Crystal record: Hf6RhSn2 (P-62m)

The starting structure is a calculated one from the Alexandria database (agm002309018).

Structure relaxed by r2SCAN in the program VASP. Also run on that structure: mTASK (VASP). Relaxed separately: PBEsol (VASP) and the machine-learned potential SevenNet-0.

Computing times, on virtual CPUs of a shared Intel Xeon server
Method | k-points | One run
r2SCAN (VASP) | 5×5×9 | not given
r2SCAN (GPAW) | 5×5×9 | 14 min on 8 CPUs
PBEsol (VASP) | 5×5×9 | not given
r2SCAN+rVV10 (VASP) | 5×5×9 | not given
mTASK (VASP) | 5×5×9 | not given
SevenNet-0 | n/a | under 1 s on 1 CPU
PBEsol+DMFT (w2dynamics) | 10×6×6 | not given
One run is the wall time to compute the 9-atom cell from scratch, at fixed geometry with those k-points, plus any analysis of its bands, orbitals and charges, which differs between methods. DMFT's k-points and times are for primitive cells, which can have fewer atoms, and one run covers its bands and all the iterations of its loop.

mTASK is a more strongly nonlocal form of the meta-GGA TASK, made for the gaps of low-dimensional materials. The density of states is a broadened average over interpolated bands, and can be 20% or more from the value at the Fermi level itself.

Property | r2SCAN | PBEsol | SevenNet-0 | mTASK
Formation energy (eV/atom) | −0.502 | −0.498 | −0.447 | n/a
Volume per atom (Å³) | 20.97 | 20.51 | 21.33 | n/a
Bulk modulus (GPa) | n/a | n/a | 108 | n/a
Density of states at E_F (states/eV per atom) | 0.68 | 0.79 | n/a | 0.58

It has no band gap in r2SCAN, and the states at the Fermi level are mainly Hf d. Dynamical mean-field theory (PBEsol+DMFT in w2dynamics; U = 4.5 eV and J = 0.67 eV on Rh d) describes the paramagnet at 600 K. Such results depend on U and J. The paramagnet is a Fermi liquid. It has a mass enhancement of 1.0 and no large unscreened d moment.

At 0 K, SevenNet-0 finds it unstable, with imaginary vibration in a supercell of 18 atoms (down to 33i cm⁻¹).

The crystal is hexagonal (P-62m). Its primitive cell in POSCAR format:
Hf6RhSn2
1.0
7.9553 0 0
-3.9777 6.8895 0
0 0 3.443
Rh Sn Hf
1 2 6
Direct
0 0 0
0.3333 0.6667 0.5
0.6667 0.3333 0.5
0.3961 0 0
0.6039 0.6039 0
0 0.3961 0
0.7484 0 0.5
0.2516 0.2516 0.5
0 0.7484 0.5